Relaxed structures: Nb5Ta4Co

In Nb5Ta4Co, every Nb atom was replaced by Ti or W. Each began in the structure of Nb5Ta4Co, and the atoms and the lattice relaxed within its symmetry.

Nb5Ta4Co (P4/mmm), relaxed in PBEsol (VASP):
{"group": "P4/mmm", "cell": {"a": 3.234, "c": 16.074}, "sites": [["Co", "1d", 0.5, 0.5, 0.5], ["Nb", "1a", 0, 0, 0], ["Nb", "2g", 0, 0, 0.2084], ["Nb", "2g", 0, 0, 0.4114], ["Ta", "2h", 0.5, 0.5, 0.1032], ["Ta", "2h", 0.5, 0.5, 0.309]]}

W5Ta4Co (P4/mmm), spin-polarized, relaxed in PBEsol (VASP):
{"group": "P4/mmm", "cell": {"a": 3.192, "c": 15.578}, "sites": [["Co", "1d", 0.5, 0.5, 0.5], ["Ta", "2h", 0.5, 0.5, 0.1035], ["Ta", "2h", 0.5, 0.5, 0.3097], ["W", "1a", 0, 0, 0], ["W", "2g", 0, 0, 0.208], ["W", "2g", 0, 0, 0.4133]]}

W5Ta4Co (P4/mmm), held on the lattice of Nb5Ta4Co, spin-polarized, relaxed in PBEsol (VASP):
{"group": "P4/mmm", "cell": {"a": 3.234, "c": 16.074}, "sites": [["Co", "1d", 0.5, 0.5, 0.5], ["Ta", "2h", 0.5, 0.5, 0.1034], ["Ta", "2h", 0.5, 0.5, 0.3092], ["W", "1a", 0, 0, 0], ["W", "2g", 0, 0, 0.2078], ["W", "2g", 0, 0, 0.4129]]}
